Relaxed structures: BaS2

Biaxial strain was applied to BaS2 in the (001) plane. Positive strain is tensile. The atoms and the rest of the lattice relaxed, so that the only stress is the imposed one.

BaS2 (I4/mcm), relaxed in vdW-DF2 (VASP):
{"group": "I4/mcm", "cell": {"a": 6.515, "c": 8.368}, "sites": [["Ba", "4a", 0, 0, 0.25], ["S", "8h", 0.1181, 0.3819, 0]]}

BaS2 (I4/mcm), +0.5% biaxial strain in the (001) plane, relaxed in r2SCAN (VASP):
{"group": "I4/mcm", "cell": {"a": 6.395, "c": 8.18}, "sites": [["Ba", "4a", 0, 0, 0.25], ["S", "8h", 0.1165, 0.3835, 0]]}

BaS2 (I4/mcm), +0.5% biaxial strain in the (001) plane, relaxed in PBEsol (Quantum ESPRESSO):
{"group": "I4/mcm", "cell": {"a": 6.292, "c": 8.114}, "sites": [["Ba", "4a", 0, 0, 0.25], ["S", "8h", 0.1188, 0.3812, 0]]}

BaS2 (I4/mcm), +0.5% biaxial strain in the (001) plane, relaxed in vdW-DF2 (VASP):
{"group": "I4/mcm", "cell": {"a": 6.548, "c": 8.343}, "sites": [["Ba", "4a", 0, 0, 0.25], ["S", "8h", 0.1176, 0.3824, 0]]}

BaS2 (I4/mcm), +1% biaxial strain in the (001) plane, relaxed in r2SCAN (VASP):
{"group": "I4/mcm", "cell": {"a": 6.427, "c": 8.154}, "sites": [["Ba", "4a", 0, 0, 0.25], ["S", "8h", 0.116, 0.384, 0]]}

BaS2 (I4/mcm), +1% biaxial strain in the (001) plane, relaxed in PBEsol (Quantum ESPRESSO):
{"group": "I4/mcm", "cell": {"a": 6.323, "c": 8.085}, "sites": [["Ba", "4a", 0, 0, 0.25], ["S", "8h", 0.1183, 0.3817, 0]]}

BaS2 (I4/mcm), +1% biaxial strain in the (001) plane, relaxed in vdW-DF2 (VASP):
{"group": "I4/mcm", "cell": {"a": 6.58, "c": 8.319}, "sites": [["Ba", "4a", 0, 0, 0.25], ["S", "8h", 0.1172, 0.3828, 0]]}

BaS2 (I4/mcm), +1.5% biaxial strain in the (001) plane, relaxed in r2SCAN (VASP):
{"group": "I4/mcm", "cell": {"a": 6.458, "c": 8.128}, "sites": [["Ba", "4a", 0, 0, 0.25], ["S", "8h", 0.1155, 0.3845, 0]]}

BaS2 (I4/mcm), +1.5% biaxial strain in the (001) plane, relaxed in PBEsol (Quantum ESPRESSO):
{"group": "I4/mcm", "cell": {"a": 6.354, "c": 8.056}, "sites": [["Ba", "4a", 0, 0, 0.25], ["S", "8h", 0.1178, 0.3822, 0]]}

BaS2 (I4/mcm), +1.5% biaxial strain in the (001) plane, relaxed in vdW-DF2 (VASP):
{"group": "I4/mcm", "cell": {"a": 6.613, "c": 8.295}, "sites": [["Ba", "4a", 0, 0, 0.25], ["S", "8h", 0.1167, 0.3833, 0]]}

BaS2 (I4/mcm), +1.5% biaxial strain in the (001) plane, other dimensions held, relaxed in r2SCAN (VASP):
{"group": "I4/mcm", "cell": {"a": 6.458, "c": 8.207}, "sites": [["Ba", "4a", 0, 0, 0.25], ["S", "8h", 0.1156, 0.3844, 0]]}

BaS2 (I4/mcm), +1.5% biaxial strain in the (001) plane, other dimensions held, relaxed in PBEsol (Quantum ESPRESSO):
{"group": "I4/mcm", "cell": {"a": 6.354, "c": 8.144}, "sites": [["Ba", "4a", 0, 0, 0.25], ["S", "8h", 0.1179, 0.3821, 0]]}

BaS2 (I4/mcm), +1.5% biaxial strain in the (001) plane, other dimensions held, relaxed in vdW-DF2 (VASP):
{"group": "I4/mcm", "cell": {"a": 6.613, "c": 8.368}, "sites": [["Ba", "4a", 0, 0, 0.25], ["S", "8h", 0.1168, 0.3832, 0]]}
